SbAlP2 (P3m1)

SbAlP2 was modelled from InAlP2 (P3m1; itself made from InP by substitution) by replacing In by Sb.

Structure relaxed by PBEsol in the program VASP. Relaxed separately: the machine-learned potential PET-OMAD-S and rSCAN (GPAW).

Computing times, on virtual CPUs of a shared Intel Xeon server
Method | k-points | One run
PBEsol (VASP) | 8×8×4 | not given
rSCAN (GPAW) | 8×8×4 | 82 s on 2 CPUs
PET-OMAD-S | n/a | under 1 s on 1 CPU
One run is the wall time to compute the 4-atom cell from scratch, at fixed geometry with those k-points, plus any analysis of its bands, orbitals and charges, which differs between methods.

The cell's proportions changed by 26% as it relaxed. A machine-learned potential finds that this structure, once disturbed, distorts and gains at least 71 meV per atom. The formation energy's elemental references include orthorhombic P.

The crystal is trigonal (P3m1). Its primitive cell in POSCAR format:
SbAlP2
1.0
3.8333 0 0
-1.9166 3.3197 0
0 0 7.9433
Al P Sb
1 2 1
Direct
0.6667 0.3333 0.0076
0 0 0.9248
0.6667 0.3333 0.3212
0 0 0.4964

Al has 4 P at 2.31 to 2.49 Å; Sb has 3 P at 2.61 Å.

Property | PBEsol | PET-OMAD-S | rSCAN
Formation energy (eV/atom) | −0.028 | −0.024 | −0.146
Volume per atom (Å³) | 25.27 | 25.18 | 26.51
Highest TO phonon at Γ (cm⁻¹) | 475 | 469 | n/a

It has no band gap in PBEsol.

At 0 K, PBEsol finds it unstable against strain.